Crystal record: PdFe2Co (P3m1)

PdFe2Co was built from MnFe2Co (P3m1; itself made from MnFe3 by substitution) by replacing Mn by Pd.

VASP relaxed the cell in PBEsol, with PBE PAW potentials (Fe, Co, Pd), a 500 eV cutoff, Gaussian smearing of 0.1 eV. A copy was also relaxed with the machine-learned potential MACE-MPA-0 and r2SCAN+rVV10 (VASP).

Computing times, on virtual CPUs of a shared server
Method | k-points | One run
PBEsol (VASP) | 17×17×5 | 94 s on 2 CPUs
r2SCAN+rVV10 (VASP) | 17×17×5 | 5.4 min on 16 CPUs
MACE-MPA-0 | n/a | under 1 s on 1 CPU
One run is the wall time to compute the 4-atom cell from scratch, at fixed geometry with those k-points, plus any analysis of its bands, orbitals and charges, which differs between methods.

A machine-learned potential finds that this structure, once disturbed, distorts and gains at least 54 meV per atom. The plasma energy is the unscreened one, from the bands' slopes on the Fermi surface, which was sampled on a fine grid of its own, and not on the k-mesh. It is not the plasmon's energy, which is shifted by transitions between bands. Among metals that have been measured, Drude fits to optical data mostly come within 10% of such values for simple and noble metals. They are up to about 40% lower for transition metals and their compounds, and lower still for strongly correlated ones. The mean over directions is a root mean square. The spins were started parallel, and another order may lie lower.

Property | PBEsol | MACE-MPA-0 | r2SCAN+rVV10
Formation energy (eV/atom) | 0.137 | 0.099 | n/a
Spin moment per atom (μB) | 1.82 | n/a | 2.02
Volume per atom (Å³) | 12.16 | 12.93 | 12.63
Drude plasma energy (mean over directions), in eV | 5.19 | n/a | n/a

It has no band gap in PBEsol, and the states at the Fermi level are mainly Fe d and Co d.

At 0 K, MACE-MPA-0 finds no imaginary vibration in a supercell of 64 atoms. In PBEsol it is unstable against its elements.

The crystal is trigonal (P3m1). Its primitive cell in extended XYZ format, in Å:
4
Lattice="2.6092 0 0 -1.3046 2.2597 0 0 0 8.2469" pbc="T T T"
Pd 0 0 0.02
Fe 0 0 4.063
Fe 1.305 0.753 6.107
Co 1.305 0.753 2.18